Relaxed structures: In

Hydrostatic pressure was applied to In. The atoms and the lattice relaxed at each pressure.

In (I4/mmm), at 4 GPa, relaxed in PBE+D4 (VASP) (doubtful: it relaxed to a cell whose proportions differ from the given one's by over 8%):
{"group": "I4/mmm", "cell": {"a": 3.204, "c": 4.679}, "sites": [["In", "2a", 0, 0, 0]]}

In (I4/mmm), at 8 GPa, relaxed in PBE (Quantum ESPRESSO):
{"group": "I4/mmm", "cell": {"a": 3.186, "c": 4.638}, "sites": [["In", "2a", 0, 0, 0]]}

In (I4/mmm), at 8 GPa, relaxed in PBE+D4 (VASP):
{"group": "I4/mmm", "cell": {"a": 3.17, "c": 4.521}, "sites": [["In", "2a", 0, 0, 0]]}

In (I4/mmm), at 8 GPa, relaxed in r2SCAN+rVV10 (VASP):
{"group": "I4/mmm", "cell": {"a": 3.173, "c": 4.5}, "sites": [["In", "2a", 0, 0, 0]]}
